Relaxed structures: WSTe

Films of WSTe with (001) faces were cut to different thicknesses. Each has the bulk's composition, and bare surfaces. Indices refer to the conventional cell of the ordered crystal (F-43m). The in-plane lattice was held at the bulk's, and all atoms relaxed.

WSTe (F-43m), relaxed in r2SCAN:
{"group": "F-43m", "cell": {"a": 10.286}, "sites": [["S", "16e", 0.1287, 0.1287, 0.8713], ["Te", "16e", 0.1294, 0.1294, 0.3706], ["W", "16e", 0.0972, 0.0972, 0.0972]]}

The (001) surface of WSTe (F-43m), 5.1 Å film, relaxed in r2SCAN:
12
Lattice="7.2735 0 0 0 7.2735 0 0 0 15.6451" pbc="T T F"
Te 2.197 0 5.996
Te 5.077 0 5.996
S 1.759 3.637 6.439
S 5.514 3.637 6.439
W 3.637 2.248 6.899
W 3.637 5.026 6.899
W 2.248 3.637 8.746
W 5.026 3.637 8.746
S 3.637 1.759 9.206
S 3.637 5.514 9.206
Te 0 2.197 9.649
Te 0 5.077 9.649

The (001) surface of WSTe (F-43m), 5.1 Å film, relaxed in PBEsol:
12
Lattice="7.1814 0 0 0 7.1814 0 0 0 15.6451" pbc="T T F"
Te 2.047 0 6.118
Te 5.134 0 6.118
S 1.741 3.591 6.464
S 5.441 3.591 6.464
W 3.591 2.16 6.899
W 3.591 5.021 6.899
W 2.16 3.591 8.746
W 5.021 3.591 8.746
S 3.591 1.741 9.181
S 3.591 5.441 9.181
Te 0 2.047 9.527
Te 0 5.134 9.527

The (001) surface of WSTe (F-43m), 10.2 Å film, relaxed in r2SCAN:
24
Lattice="7.2735 0 0 0 7.2735 0 0 0 20.7234" pbc="T T F"
Te 2.179 0 5.945
Te 5.094 0 5.945
S 1.837 3.637 6.448
S 5.437 3.637 6.448
W 3.637 2.192 6.925
W 3.637 5.081 6.925
W 2.246 3.637 8.833
W 5.027 3.637 8.833
Te 0 1.849 9.112
Te 0 5.424 9.112
S 3.637 1.723 9.173
S 3.637 5.55 9.173
S 1.913 0 11.551
S 5.36 0 11.551
Te 1.787 3.637 11.612
Te 5.486 3.637 11.612
W 0 1.391 11.891
W 0 5.883 11.891
W 1.444 0 13.798
W 5.829 0 13.798
S 0 1.8 14.276
S 0 5.474 14.276
Te 3.637 1.458 14.778
Te 3.637 5.816 14.778

The (001) surface of WSTe (F-43m), 10.2 Å film, relaxed in PBEsol:
24
Lattice="7.1814 0 0 0 7.1814 0 0 0 20.7234" pbc="T T F"
Te 2.06 0 6.028
Te 5.121 0 6.028
S 1.803 3.591 6.479
S 5.378 3.591 6.479
W 3.591 2.124 6.932
W 3.591 5.057 6.932
W 2.216 3.591 8.848
W 4.965 3.591 8.848
Te 0 1.818 9.124
Te 0 5.363 9.124
S 3.591 1.669 9.177
S 3.591 5.512 9.177
S 1.921 0 11.547
S 5.26 0 11.547
Te 1.772 3.591 11.599
Te 5.409 3.591 11.599
W 0 1.374 11.875
W 0 5.807 11.875
W 1.467 0 13.791
W 5.715 0 13.791
S 0 1.788 14.244
S 0 5.394 14.244
Te 3.591 1.53 14.695
Te 3.591 5.651 14.695

The (001) surface of WSTe (F-43m), 15.2 Å film, relaxed in r2SCAN:
36
Lattice="7.2735 0 0 0 7.2735 0 0 0 25.8018" pbc="T T F"
Te 2.172 0 5.912
Te 5.101 0 5.912
S 1.837 3.637 6.416
S 5.437 3.637 6.416
W 3.637 2.189 6.888
W 3.637 5.084 6.888
W 2.25 3.637 8.797
W 5.024 3.637 8.797
S 3.637 1.719 9.136
Te 0 1.854 9.08
Te 0 5.42 9.08
S 3.637 5.555 9.136
S 1.873 0 11.58
S 5.4 0 11.58
Te 1.75 3.637 11.568
Te 5.523 3.637 11.568
W 0 1.411 11.897
W 0 5.862 11.897
W 1.411 0 13.904
W 5.862 0 13.904
Te 3.637 1.75 14.234
S 0 1.873 14.222
S 0 5.4 14.222
Te 3.637 5.523 14.234
Te 1.854 0 16.721
Te 5.42 0 16.721
S 1.719 3.637 16.665
S 5.555 3.637 16.665
W 3.637 2.25 17.005
W 3.637 5.024 17.005
W 2.189 3.637 18.913
W 5.084 3.637 18.913
S 3.637 1.837 19.386
S 3.637 5.437 19.386
Te 0 2.172 19.89
Te 0 5.101 19.89

The (001) surface of WSTe (F-43m), 15.2 Å film, relaxed in PBEsol:
36
Lattice="7.1814 0 0 0 7.1814 0 0 0 25.8018" pbc="T T F"
Te 2.054 0 6.029
Te 5.128 0 6.029
S 1.806 3.591 6.476
S 5.375 3.591 6.476
W 3.591 2.12 6.926
W 3.591 5.061 6.926
W 2.219 3.591 8.841
W 4.963 3.591 8.841
Te 0 1.828 9.123
Te 0 5.354 9.123
S 3.591 1.668 9.17
S 3.591 5.513 9.17
S 1.873 0 11.58
S 5.309 0 11.58
Te 1.753 3.591 11.588
Te 5.428 3.591 11.588
W 0 1.406 11.904
W 0 5.776 11.904
W 1.406 0 13.897
W 5.776 0 13.897
Te 3.591 1.753 14.214
S 0 1.873 14.222
S 0 5.309 14.222
Te 3.591 5.428 14.214
S 1.668 3.591 16.631
S 5.513 3.591 16.631
Te 1.828 0 16.678
Te 5.354 0 16.678
W 3.591 2.219 16.961
W 3.591 4.963 16.961
W 2.12 3.591 18.876
W 5.061 3.591 18.876
S 3.591 1.806 19.326
S 3.591 5.375 19.326
Te 0 2.054 19.773
Te 0 5.128 19.773
